Relaxed structures: Mg

In pure Mg, one Mg atom in 27 was replaced by Cu or Sn. All runs used one cell of 27 atoms, in which the atoms and the lattice relaxed.

Mg (Fm-3m), relaxed in PBE (CP2K):
{"group": "Fm-3m", "cell": {"a": 4.561}, "sites": [["Mg", "4a", 0, 0, 0]]}

Cu substituting for Mg in Mg (Fm-3m), 1 in 27, relaxed in PBEsol (VASP):
{"group": "Fm-3m", "cell": {"a": 13.334}, "sites": [["Cu", "4a", 0, 0, 0], ["Mg", "24e", 0, 0, 0.3337], ["Mg", "32f", 0.1666, 0.1666, 0.3334], ["Mg", "48h", 0, 0.1624, 0.1624]]}

Cu substituting for Mg in Mg (Fm-3m), 1 in 27, relaxed in PBE (CP2K):
{"group": "Fm-3m", "cell": {"a": 13.571}, "sites": [["Cu", "4a", 0, 0, 0], ["Mg", "24e", 0, 0, 0.3328], ["Mg", "32f", 0.1667, 0.1667, 0.3333], ["Mg", "48h", 0, 0.1635, 0.1635]]}

Sn substituting for Mg in Mg (Fm-3m), 1 in 27, relaxed in PBEsol (VASP):
{"group": "Fm-3m", "cell": {"a": 13.467}, "sites": [["Mg", "24e", 0, 0, 0.3324], ["Mg", "32f", 0.1666, 0.1666, 0.3334], ["Mg", "48h", 0, 0.166, 0.166], ["Sn", "4a", 0, 0, 0]]}

Sn substituting for Mg in Mg (Fm-3m), 1 in 27, relaxed in PBE (CP2K):
{"group": "Fm-3m", "cell": {"a": 13.697}, "sites": [["Mg", "24e", 0, 0, 0.3321], ["Mg", "32f", 0.1668, 0.1668, 0.3332], ["Mg", "48h", 0, 0.1661, 0.1661], ["Sn", "4a", 0, 0, 0]]}
